Hexagonal AuAgIn from first principles

This crystal was built from AuCuIn (P63/mmc; itself made from Cu2In by substitution) by replacing Cu by Ag.

How was it computed?
The geometry is from PBEsol (GPAW, 600 eV cutoff) under symmetry constraints. Values from the machine-learned potential SevenNet-0 follow a separate relaxation.

Computing times, on virtual CPUs of a shared server
Method | k-points | One run
PBEsol (GPAW) | 9×9×7 | 2 min on 2 CPUs
SevenNet-0 | n/a | under 1 s on 1 CPU
One run is the wall time to compute the 6-atom cell from scratch, at fixed geometry with those k-points, plus any analysis of its bands, orbitals and charges, which differs between methods.

A machine-learned potential finds that this structure, once disturbed, distorts and gains at least 77 meV per atom. The density of states is a broadened average over interpolated bands, and can be 20% or more from the value at the Fermi level itself.

Where are the atoms?
{"space_group": "P63/mmc (No. 194)", "abc_angstrom": [4.736, 4.736, 5.689], "angles": [90, 90, 120], "sites": [["Ag", "2d", 0.6667, 0.3333, 0.25], ["In", "2c", 0.3333, 0.6667, 0.25], ["Au", "2a", 0, 0, 0]]}

What does the calculation predict?
Property | Method and value
Formation energy (eV/atom) | PBEsol gives −0.065, SevenNet-0 gives −0.047
Volume per atom (Å³) | PBEsol gives 18.42, SevenNet-0 gives 19.64
Density of states at E_F (states/eV per atom) | PBEsol gives 0.22

It has no band gap in PBEsol.

What is known of its stability?
At 0 K, SevenNet-0 finds it unstable, with imaginary vibration at the zone centre (down to 32i cm⁻¹).